Relaxed structures: EuCd2As2

Superlattices of EuCd2As2 and EuCd2Sb2 were built with (0001) interfaces. Each has n planes of As and then n of Sb, and n was varied. Each stands free: its atoms and lattice relaxed, so the two kinds of layer share one in-plane lattice. The two pure crystals are given unstrained, in the same structure.

EuCd2Sb2 (P-3m1), spin-polarized, relaxed in PBE (VASP):
{"group": "P-3m1", "cell": {"a": 4.787, "c": 7.63}, "sites": [["Cd", "2d", "1/3", "2/3", 0.6363], ["Eu", "1a", 0, 0, 0], ["Sb", "2d", "1/3", "2/3", 0.2414]]}
